W3HfSi5 (Cm)

W3HfSi5 was derived from W3GeSi5 (Cm; itself made from WSi2 by substitution) by replacing Ge by Ta, then replacing Ta by Hf.

We optimised the atoms and lattice with plane-wave r2SCAN in VASP, keeping the symmetry. For comparison we relaxed it with PBEsol (GPAW), the machine-learned potential MACE-MPA-0 and LDA (VASP).

Computing times, on virtual CPUs of a shared Intel Xeon server
Method | k-points | One run
r2SCAN (VASP) | 11×11×4 | not given
r2SCAN (GPAW) | 11×11×4 | 7.2 min on 8 CPUs
PBEsol (GPAW) | 11×11×4 | 4.1 min on 8 CPUs
LDA (VASP) | 11×11×4 | not given
TPSS (VASP) | 11×11×4 | not given
MACE-MPA-0 | n/a | under 1 s on 1 CPU
One run is the wall time to compute the 9-atom cell from scratch, at fixed geometry with those k-points, plus any analysis of its bands, orbitals and charges, which differs between methods.

The density of states is a broadened average over interpolated bands, and can be 20% or more from the value at the Fermi level itself. The k-mesh alone can make changes of about 3% in the density of states, so its trend here is hardly resolved.

Property | Method and value
Formation energy (eV/atom) | r2SCAN gives −0.202, PBEsol gives −0.310, MACE-MPA-0 gives −0.264, LDA gives −0.309
Volume per atom (Å³) | r2SCAN gives 14.82, PBEsol gives 14.72, MACE-MPA-0 gives 14.80, LDA gives 14.48
Bulk modulus (GPa) | MACE-MPA-0 gives 225
Density of states at E_F (states/eV per atom) | r2SCAN gives 0.33, PBEsol gives 0.38, LDA gives 0.38

It has no band gap in r2SCAN, and the states at the Fermi level are mainly W d.

At 0 K, MACE-MPA-0 finds no imaginary vibration in a supercell of 36 atoms.

The crystal is monoclinic, Cm (No. 8), with a = 8.962 Å, b = 3.305 Å, c = 9.365 Å, β = 105.9°. Its sites are Si 2a (0.656, 0, 0.902), 2a (0.332, 0, 0.772), 2a (0.691, 0, 0.560), 2a (0.366, 0, 0.448), 2a (0.609, 0, 0.176); Hf 2a (0.313, 0, 0.150); W 2a (0.968, 0, 0.976), 2a (0.008, 0, 0.659), 2a (0.057, 0, 0.357).